Orthorhombic Co2Pt6Zn4Si3 from first principles

The starting structure is that of Ir2Zn2B (Cmcm), with the Zn on one of its sites replaced by Co, B replaced by Si, and Ir replaced by Pt.

Method
VASP relaxed the atoms and the lattice in PBE, with PBE PAW potentials (Si, Co, Zn, Pt), a 520 eV cutoff, Gaussian smearing of 0.1 eV and 9×2×9 k-points along the computed cell's own vectors. The spins are collinear and spin–orbit coupling is left out, so no moment has an orbital part. An atom's moment is the part within a sphere round it, so the atoms' moments needn't add up to the cell's. In a test, such moments on V to Ni lay typically 0.2 to 0.4 μB from measured ordered moments. In a test, a search of spin orders like the one below ended with antiparallel spins for three in four known antiferromagnets, and with parallel ones for seven in eight ferromagnets.

Computing times, on virtual CPUs of a shared server
Method | k-points | Work | Runs | Total CPU time
PBE (VASP) | 9×2×9 | 1 cell of 30 atoms, relaxed | 5 | 18 h
A total includes any relaxation, mostly from another method's geometry, and further runs for band edges, spin states, other properties or references, whose cells and meshes can differ.

The atoms moved far, or the cell changed much in shape, as it relaxed. So its bonds may not be those of the starting structure. The PBE formation energy is against the pure elements, each relaxed by the same method, and has no fitted corrections. In a test on known compounds, such values lay typically 0.05 eV per atom from measured enthalpies, and over 0.18 in one case of ten. It doesn't show whether the crystal is stable against other compounds.

Results
Property | Method and value
Net spin moment of the 30-atom cell | PBE gives 6.00 μB
Formation energy | PBE gives −0.380 eV/atom
Volume | PBE gives 14.98 Å³ per atom

In PBE the state given has parallel spins, and no gap or one of under 0.1 eV. Its spins started with sizes of 2.5 μB on Co. The crystal was first relaxed from a start with parallel spins, and two other patterns of signs were then tried at that geometry. The first state is the one given. The nearest other had antiparallel spins that cancel, and lay within 1 meV per atom of Co of it, above or below. So small a difference leaves the true order open. The relaxation kept the symmetry of the atoms and their starting spins. Any distortions of under 0.02 Å were then averaged out.

Structure
The crystal is orthorhombic (Cmcm). Its 30-atom cell in JSON:
{"lattice_angstrom": [[2.7346, 0.0, 0.0], [0.0, 0.0, 11.6749], [1.3673, -14.0776, 0.0]], "species": ["Si", "Si", "Si", "Si", "Si", "Si", "Co", "Co", "Co", "Co", "Zn", "Zn", "Zn", "Zn", "Zn", "Zn", "Zn", "Zn", "Pt", "Pt", "Pt", "Pt", "Pt", "Pt", "Pt", "Pt", "Pt", "Pt", "Pt", "Pt"], "fractional": [[0.8514, 0.5947, 0.2972], [0.1486, 0.4053, 0.7028], [0.1486, 0.0947, 0.7028], [0.8514, 0.9053, 0.2972], [0.0369, 0.25, 0.9262], [0.9631, 0.75, 0.0738], [0.7679, 0.5759, 0.4642], [0.2321, 0.4241, 0.5358], [0.7679, 0.9241, 0.4642], [0.2321, 0.0759, 0.5358], [0.902, 0.1289, 0.1959], [0.098, 0.8711, 0.8041], [0.098, 0.6289, 0.8041], [0.902, 0.3711, 0.1959], [0.0, 0.0, 0.0], [0.0, 0.5, 0.0], [0.2174, 0.75, 0.5653], [0.7826, 0.25, 0.4347], [0.6753, 0.572, 0.6494], [0.3247, 0.428, 0.3506], [0.3247, 0.072, 0.3506], [0.6753, 0.928, 0.6494], [0.4645, 0.25, 0.0709], [0.5355, 0.75, 0.9291], [0.6861, 0.25, 0.6277], [0.3139, 0.75, 0.3723], [0.4258, 0.592, 0.1483], [0.5742, 0.408, 0.8517], [0.5742, 0.092, 0.8517], [0.4258, 0.908, 0.1483]]}

Spin moments in μB, in the same order of atoms:
PBE: −0.01 −0.01 −0.01 −0.01 0.00 0.00 1.49 1.49 1.49 1.49 −0.01 −0.01 −0.01 −0.01 0.00 0.00 −0.02 −0.02 0.06 0.06 0.06 0.06 0.00 0.00 0.02 0.02 0.00 0.00 0.00 0.00